Relaxed structures: Sn2GeSi

Hydrostatic pressure was applied to Sn2GeSi. The atoms and the lattice relaxed at each pressure.

Sn2GeSi (Pmm2), relaxed in mBEEF (VASP):
{"group": "Pmm2", "cell": {"a": 4.228, "b": 4.296, "c": 6.111}, "sites": [["Ge", "1b", 0, 0.5, 0.7289], ["Si", "1d", 0.5, 0.5, 0.5152], ["Sn", "1a", 0, 0, 0.982], ["Sn", "1c", 0.5, 0, 0.2739]]}

Sn2GeSi (Pmm2), at 0.5 GPa, relaxed in r2SCAN (VASP):
{"group": "Pmm2", "cell": {"a": 4.23, "b": 4.283, "c": 6.098}, "sites": [["Ge", "1b", 0, 0.5, 0.729], ["Si", "1d", 0.5, 0.5, 0.5157], ["Sn", "1a", 0, 0, 0.9813], ["Sn", "1c", 0.5, 0, 0.2739]]}

Sn2GeSi (Pmm2), at 0.5 GPa, relaxed in PBEsol (Quantum ESPRESSO):
{"group": "Pmm2", "cell": {"a": 4.215, "b": 4.279, "c": 6.083}, "sites": [["Ge", "1b", 0, 0.5, 0.7287], ["Si", "1d", 0.5, 0.5, 0.5159], ["Sn", "1a", 0, 0, 0.9808], ["Sn", "1c", 0.5, 0, 0.2746]]}

Sn2GeSi (Pmm2), at 0.5 GPa, relaxed in mBEEF (VASP):
{"group": "Pmm2", "cell": {"a": 4.215, "b": 4.286, "c": 6.098}, "sites": [["Ge", "1b", 0, 0.5, 0.7289], ["Si", "1d", 0.5, 0.5, 0.5153], ["Sn", "1a", 0, 0, 0.9818], ["Sn", "1c", 0.5, 0, 0.2741]]}

Sn2GeSi (Pmm2), at 1 GPa, relaxed in r2SCAN (VASP):
{"group": "Pmm2", "cell": {"a": 4.218, "b": 4.272, "c": 6.082}, "sites": [["Ge", "1b", 0, 0.5, 0.7289], ["Si", "1d", 0.5, 0.5, 0.5158], ["Sn", "1a", 0, 0, 0.9812], ["Sn", "1c", 0.5, 0, 0.274]]}

Sn2GeSi (Pmm2), at 1 GPa, relaxed in PBEsol (Quantum ESPRESSO):
{"group": "Pmm2", "cell": {"a": 4.203, "b": 4.267, "c": 6.065}, "sites": [["Ge", "1b", 0, 0.5, 0.7285], ["Si", "1d", 0.5, 0.5, 0.516], ["Sn", "1a", 0, 0, 0.9807], ["Sn", "1c", 0.5, 0, 0.2747]]}

Sn2GeSi (Pmm2), at 1 GPa, relaxed in mBEEF (VASP):
{"group": "Pmm2", "cell": {"a": 4.202, "b": 4.277, "c": 6.083}, "sites": [["Ge", "1b", 0, 0.5, 0.7289], ["Si", "1d", 0.5, 0.5, 0.5153], ["Sn", "1a", 0, 0, 0.9816], ["Sn", "1c", 0.5, 0, 0.2742]]}

Sn2GeSi (Pmm2), at 2 GPa, relaxed in r2SCAN (VASP):
{"group": "Pmm2", "cell": {"a": 4.194, "b": 4.25, "c": 6.053}, "sites": [["Ge", "1b", 0, 0.5, 0.7288], ["Si", "1d", 0.5, 0.5, 0.516], ["Sn", "1a", 0, 0, 0.981], ["Sn", "1c", 0.5, 0, 0.2742]]}

Sn2GeSi (Pmm2), at 2 GPa, relaxed in PBEsol (Quantum ESPRESSO):
{"group": "Pmm2", "cell": {"a": 4.18, "b": 4.245, "c": 6.033}, "sites": [["Ge", "1b", 0, 0.5, 0.7284], ["Si", "1d", 0.5, 0.5, 0.5162], ["Sn", "1a", 0, 0, 0.9805], ["Sn", "1c", 0.5, 0, 0.275]]}

Sn2GeSi (Pmm2), at 2 GPa, relaxed in mBEEF (VASP):
{"group": "Pmm2", "cell": {"a": 4.179, "b": 4.258, "c": 6.053}, "sites": [["Ge", "1b", 0, 0.5, 0.7288], ["Si", "1d", 0.5, 0.5, 0.5155], ["Sn", "1a", 0, 0, 0.9812], ["Sn", "1c", 0.5, 0, 0.2744]]}
